Trigonal NbCrMo4N6 from first principles

NbCrMo4N6 was modelled from NbWMo4N6 (P3m1; itself made from MoN by substitution) by replacing W by Cr.

Structure relaxed by PBE in the program VASP. Relaxed separately: the machine-learned potential MACE-MPA-0.

Computing times, on virtual CPUs of a shared server
Method | k-points | One run
PBE (VASP) | 12×12×2 | 4.7 min on 4 CPUs
MACE-MPA-0 | n/a | under 1 s on 1 CPU
One run is the wall time to compute the 12-atom cell from scratch, at fixed geometry with those k-points, plus any analysis of its bands, orbitals and charges, which differs between methods.

A machine-learned potential finds that this structure, once disturbed, distorts and gains at least 8 meV per atom. The density of states is a broadened average over interpolated bands, and can be 20% or more from the value at the Fermi level itself. The spins were started parallel, and another order may lie lower.

data_NbCrMo4N6
_symmetry_space_group_name_H-M 'P3m1'
_symmetry_Int_Tables_number 156
_cell_length_a 2.863
_cell_length_b 2.863
_cell_length_c 16.816
_cell_angle_alpha 90
_cell_angle_beta 90
_cell_angle_gamma 120
loop_
_atom_site_label
_atom_site_fract_x
_atom_site_fract_y
_atom_site_fract_z
N1 0.6667 0.3333 0.0882
N2 0.3333 0.6667 0.2581
N3 0.6667 0.3333 0.405
N4 0.3333 0.6667 0.581
N5 0.6667 0.3333 0.7501
N6 0.3333 0.6667 0.919
Nb1 0 0 0.4926
Mo1 0 0 0.0032
Mo2 0 0 0.1726
Mo3 0 0 0.6654
Mo4 0 0 0.8342
Cr1 0 0 0.3306

Property | PBE | MACE-MPA-0
Formation energy (eV/atom) | −0.515 | −0.478
Spin moment per atom (μB) | 0.10 | n/a
Volume per atom (Å³) | 9.95 | 9.90
Bulk modulus (GPa) | n/a | 385
Density of states within 0.4 eV of E_F (states/eV per atom) | 0.53 | n/a

It has no band gap in PBE, and the states at the Fermi level are mainly Mo d and Cr d.

At 0 K, MACE-MPA-0 finds it unstable, with imaginary vibration in a supercell of 48 atoms (down to 55i cm⁻¹).